Relaxed structures: MgBe2Se3

The amount of S in MgBe2Se3 was varied, by putting it in place of one Se atom (next to 3 Be and 1 Mg) in cells of 72, 48 and 12 atoms. In each cell the atoms and the lattice relaxed.

MgBe2Se3 (Cc), relaxed in HSE06:
{"group": "Cc", "cell": {"a": 6.611, "b": 11.571, "c": 6.548, "beta": 108.4}, "sites": [["Be", "4a", 0.004, 0.2571, 0.5073], ["Be", "4a", 0.4978, 0.0833, 0.5064], ["Mg", "4a", 0, 0.0877, 0.0004], ["Se", "4a", 0.0938, 0.4198, 0.3701], ["Se", "4a", 0.1413, 0.2691, 0.8733], ["Se", "4a", 0.1458, 0.102, 0.405]]}

MgBe2Se3 (Cc), relaxed in PBEsol:
{"group": "Cc", "cell": {"a": 6.586, "b": 11.543, "c": 6.515, "beta": 108.32}, "sites": [["Be", "4a", 0.0038, 0.2574, 0.5077], ["Be", "4a", 0.4981, 0.0832, 0.5067], ["Mg", "4a", 0.4997, 0.4123, 0.4991], ["Se", "4a", 0.0925, 0.42, 0.3699], ["Se", "4a", 0.1423, 0.2699, 0.8735], ["Se", "4a", 0.1463, 0.1027, 0.4054]]}

S substituting for Se (next to 3 Be and 1 Mg) in MgBe2Se3 (Cc), 2.78% S, relaxed in PBEsol:
72
Lattice="7.8046 -5.7648 6.1833 -7.8108 -5.7705 -6.1807 4.0981 0.005 -12.343" pbc="T T T"
Be -1.484 -4.739 -15.44
Se 0.646 -4.554 -14.841
Se 0.646 -8.868 -14.645
Se -2.334 -6.673 -14.63
Be 0.812 -8.732 -12.38
Be -2.453 -6.726 -12.391
Mg 4.085 -10.524 -12.343
Mg 0.814 -4.749 -12.335
Se -0.343 -6.949 -11.762
Se 2.936 -1.185 -11.763
Se -3.348 -4.837 -11.569
Se -0.397 -2.65 -11.594
Se 2.921 -8.422 -11.539
Se 3.226 -4.842 -11.539
Be 3.149 -8.585 -9.264
Mg -0.191 -6.783 -9.254
Be -3.472 -4.801 -9.318
Be 3.11 -4.81 -9.296
Be -0.228 -2.798 -9.326
Be 6.355 -2.784 -9.299
Mg 3.068 -1.021 -9.251
Mg 6.304 -6.847 -9.204
Se 1.941 -10.347 -8.664
Se -1.365 -4.585 -8.687
Se 5.217 -4.586 -8.672
Se -1.402 -8.874 -8.478
S 5.157 -8.888 -8.466
Se -4.376 -6.682 -8.459
Se 2.228 -6.705 -8.456
Se 8.741 -6.68 -8.455
Se 1.876 -3.123 -8.484
Be 5.31 -8.745 -6.309
Mg 2.035 -10.531 -6.155
Be -1.252 -8.73 -6.219
Be -4.506 -6.712 -6.208
Be 2.08 -6.725 -6.217
Be 8.639 -6.722 -6.213
Mg -1.238 -4.753 -6.175
Mg 5.337 -4.747 -6.16
Be 2.038 -2.971 -6.222
Se 4.189 -6.961 -5.61
Se -2.399 -6.944 -5.584
Se 0.888 -1.192 -5.586
Se 0.853 -8.418 -5.392
Se -5.417 -4.828 -5.355
Se 1.175 -4.847 -5.371
Se 7.751 -4.836 -5.357
Se -2.434 -2.654 -5.399
Se 4.14 -2.651 -5.385
Be 1.005 -8.565 -3.133
Mg -2.282 -6.756 -3.074
Mg 4.317 -6.782 -3.094
Be 1.048 -4.812 -3.126
Be 7.639 -4.794 -3.117
Be -2.283 -2.792 -3.136
Be 4.3 -2.795 -3.123
Mg 1.022 -1.017 -3.076
Se -0.142 -10.354 -2.507
Se 3.156 -4.588 -2.494
Se 3.111 -8.873 -2.303
Se 0.139 -6.69 -2.278
Se 6.728 -6.682 -2.282
Se -0.177 -3.117 -2.308
Be 3.264 -8.732 -0.04
Be 0.025 -6.733 -0.035
Be 6.59 -6.723 -0.038
Mg 3.273 -4.762 0.022
Be -0.011 -2.971 -0.048
Se 2.121 -6.957 0.617
Se 5.691 -4.837 0.805
Se 2.093 -2.647 0.783
Be 5.559 -4.804 3.047

S substituting for Se (next to 3 Be and 1 Mg) in MgBe2Se3 (Cc), 2.78% S, relaxed in r2SCAN:
72
Lattice="7.8408 -5.7784 6.2118 -7.8524 -5.7952 -6.2127 4.1469 0.0031 -12.4393" pbc="T T T"
Be -1.465 -4.758 -15.546
Se 0.681 -4.59 -14.947
Se 0.68 -8.884 -14.754
Se -2.338 -6.705 -14.734
Be 0.831 -8.759 -12.47
Be -2.448 -6.756 -12.475
Mg 0.84 -4.77 -12.439
Se -0.32 -6.96 -11.843
Se 2.983 -1.175 -11.848
Se -0.371 -2.679 -11.675
Se 2.964 -8.468 -11.63
Se -3.363 -4.855 -11.649
Se 3.25 -4.856 -11.631
Be -3.478 -4.819 -9.375
Be 3.144 -4.824 -9.366
Be -0.217 -2.816 -9.389
Be 6.408 -2.802 -9.375
Be 3.177 -8.62 -9.337
Mg 6.362 -6.867 -9.299
Mg -0.179 -6.807 -9.333
Mg 3.107 -1.022 -9.335
Se 1.969 -10.397 -8.729
Se -1.354 -4.619 -8.743
Se 5.266 -4.618 -8.74
Se -1.392 -8.89 -8.538
S 5.21 -8.898 -8.538
Se -4.405 -6.714 -8.516
Se 2.239 -6.732 -8.524
Se 8.797 -6.707 -8.534
Se 1.911 -3.114 -8.547
Be 5.349 -8.768 -6.36
Be -1.255 -8.757 -6.26
Be 2.102 -6.752 -6.264
Be 8.704 -6.746 -6.271
Be 2.059 -2.976 -6.267
Mg 2.058 -10.566 -6.219
Be -4.525 -6.743 -6.243
Mg -1.236 -4.772 -6.229
Mg 5.381 -4.764 -6.227
Se 4.228 -6.967 -5.654
Se -2.401 -6.954 -5.618
Se 0.911 -1.179 -5.625
Se 0.872 -8.465 -5.434
Se 1.176 -4.86 -5.415
Se -5.457 -4.846 -5.388
Se 7.793 -4.847 -5.413
Se -2.432 -2.682 -5.433
Se 4.183 -2.676 -5.431
Be 1.01 -8.599 -3.157
Be 7.69 -4.806 -3.152
Be -2.295 -2.81 -3.152
Be 4.329 -2.81 -3.151
Mg -2.292 -6.781 -3.106
Mg 4.348 -6.802 -3.136
Be 1.059 -4.825 -3.148
Mg 1.035 -1.018 -3.113
Se -0.139 -10.403 -2.522
Se 3.183 -4.617 -2.515
Se 3.14 -8.884 -2.327
Se 0.127 -6.717 -2.299
Se 6.758 -6.707 -2.315
Se -0.166 -3.109 -2.324
Mg -0.016 -10.564 -0.013
Be 3.279 -8.755 -0.045
Be 0.023 -6.758 -0.034
Be 6.631 -6.745 -0.048
Mg 3.295 -4.777 0.002
Be -0.016 -2.975 -0.046
Se 2.137 -6.964 0.618
Se 5.71 -4.848 0.799
Se 2.111 -2.672 0.786
Be 5.587 -4.815 3.062

S substituting for Se (next to 3 Be and 1 Mg) in MgBe2Se3 (Cc), 4.17% S, relaxed in PBEsol:
48
Lattice="5.3352 5.7703 -6.1642 -5.3253 5.7576 6.161 7.8063 5.769 6.175" pbc="T T T"
Mg 4.303 4.747 -3.073
Se 3.182 6.953 -2.478
S 6.399 8.411 -2.292
Be 6.55 8.557 -0.136
Mg 3.273 6.762 0.033
Be 3.32 10.585 -0.031
Be 9.881 10.578 -0.047
Se 2.123 4.568 0.617
Se 5.431 10.344 0.566
Se 5.699 6.701 0.78
Se 2.102 8.884 0.782
Se 8.648 8.885 0.755
Be -0.982 6.719 3.044
Be 5.569 6.734 3.026
Be 2.266 8.743 3.038
Be 8.81 8.736 3.024
Be -0.944 2.944 3.082
Mg 2.211 4.68 3.137
Mg 5.548 10.537 3.081
Be 8.879 12.499 3.052
Be 2.24 12.553 3.077
Se 1.127 6.942 3.663
Se 7.676 6.944 3.658
Se 4.373 12.732 3.667
Se -1.865 4.828 3.89
Se 4.65 4.852 3.874
Se -2.219 8.405 3.856
Se 4.37 8.431 3.867
Se 1.387 10.623 3.886
Se 7.964 10.614 3.89
Se 7.646 14.187 3.866
Be -2.058 8.555 6.117
Be 4.532 8.564 6.134
Be 1.267 10.569 6.122
Be 7.837 10.567 6.136
Be 7.806 14.33 6.125
Mg 1.248 6.78 6.173
Mg 7.8 6.776 6.167
Mg 4.532 12.542 6.175
Se 3.376 10.345 6.751
Se 6.655 16.109 6.751
Se 0.049 8.874 6.942
Se -2.932 6.695 6.984
Se 3.66 6.691 6.976
Se 6.636 8.875 6.98
Se 6.942 12.454 6.975
Be 0.203 8.736 9.201
Mg 3.527 10.506 9.258

S substituting for Se (next to 3 Be and 1 Mg) in MgBe2Se3 (Cc), 4.17% S, relaxed in r2SCAN:
48
Lattice="5.3838 5.79 -6.2177 -5.3686 5.7756 6.2174 7.8474 5.7929 6.2066" pbc="T T T"
Mg 4.342 4.766 -3.114
Se 3.215 6.962 -2.498
S 6.458 8.46 -2.318
Be 6.594 8.594 -0.142
Be 9.951 10.613 -0.059
Mg 3.301 6.786 0.015
Be 3.347 10.616 -0.032
Se 2.145 4.601 0.62
Se 5.475 10.396 0.568
Se 8.716 8.902 0.749
Se 5.724 6.728 0.777
Se 2.125 8.897 0.787
Be 5.603 6.761 3.045
Be 8.862 8.763 3.037
Be -0.96 2.949 3.109
Mg 2.226 4.7 3.141
Be -0.992 6.743 3.073
Be 2.275 8.765 3.061
Mg 5.583 10.575 3.084
Be 8.935 12.547 3.064
Be 2.257 12.598 3.102
Se 1.132 6.949 3.695
Se 7.727 6.958 3.679
Se 4.406 12.761 3.693
Se -1.897 4.84 3.921
Se 4.663 4.864 3.895
Se -2.227 8.452 3.892
Se 4.401 8.478 3.89
Se 7.998 10.65 3.904
Se 1.381 10.654 3.913
Se 7.704 14.257 3.886
Mg 1.248 6.803 6.206
Mg 7.844 6.802 6.189
Be -2.081 8.589 6.172
Be 4.549 8.601 6.175
Be 1.27 10.603 6.17
Be 7.882 10.604 6.172
Mg 4.556 12.586 6.202
Be 7.848 14.387 6.162
Se 3.397 10.398 6.802
Se 6.7 16.183 6.797
Se -2.973 6.721 7.04
Se 3.658 6.719 7.02
Se 0.048 8.889 6.996
Se 6.677 8.892 7.018
Se 6.965 12.503 7.015
Be 0.189 8.759 9.273
Mg 3.537 10.547 9.311

S substituting for Se (next to 3 Be and 1 Mg) in MgBe2Se3 (Cc), 16.7% S, relaxed in HSE06:
12
Lattice="2.0453 0.0124 -6.1453 -6.5411 -0.0264 -0.001 -3.2475 5.7358 -0.0044" pbc="T T T"
Mg -4.501 0.982 -6.139
Se -2.353 4.554 -5.563
Se -2.1 0.94 -5.351
Se -5.665 3.082 -5.375
Be -2.253 1.026 -3.088
Be -5.445 2.929 -3.091
Mg -2.264 4.656 -3.047
Se -0.108 1.175 -2.494
S -3.422 2.639 -2.293
Se -6.375 4.819 -2.287
Be -3.278 2.77 -0.128
Be -6.499 4.769 -0.044

S substituting for Se (next to 3 Be and 1 Mg) in MgBe2Se3 (Cc), 16.7% S, relaxed in PBEsol:
12
Lattice="2.0325 0.0128 -6.1145 -6.516 -0.0279 -0.0063 -3.2336 5.7231 -0.0069" pbc="T T T"
Mg -4.492 0.978 -6.105
Se -2.351 4.534 -5.54
Se -5.654 3.083 -5.354
Se -2.089 0.936 -5.327
Be -2.246 1.024 -3.077
Be -5.421 2.925 -3.084
Mg -2.258 4.645 -3.024
Se -0.11 1.182 -2.486
S -3.417 2.623 -2.285
Se -6.342 4.812 -2.282
Be -3.262 2.759 -0.134
Be -6.475 4.759 -0.052

S substituting for Se (next to 3 Be and 1 Mg) in MgBe2Se3 (Cc), 16.7% S, relaxed in r2SCAN:
12
Lattice="2.0514 0.0119 -6.161 -6.5549 -0.0257 0.0009 -3.255 5.7456 -0.0032" pbc="T T T"
Mg -4.508 0.983 -6.155
Se -2.354 4.568 -5.573
Se -2.109 0.943 -5.366
Se -5.671 3.08 -5.387
Be -2.256 1.028 -3.094
Be -5.457 2.932 -3.097
Mg -2.268 4.667 -3.057
Se -0.106 1.171 -2.496
S -3.426 2.649 -2.298
Se -6.394 4.826 -2.292
Be -3.286 2.777 -0.125
Be -6.513 4.777 -0.042
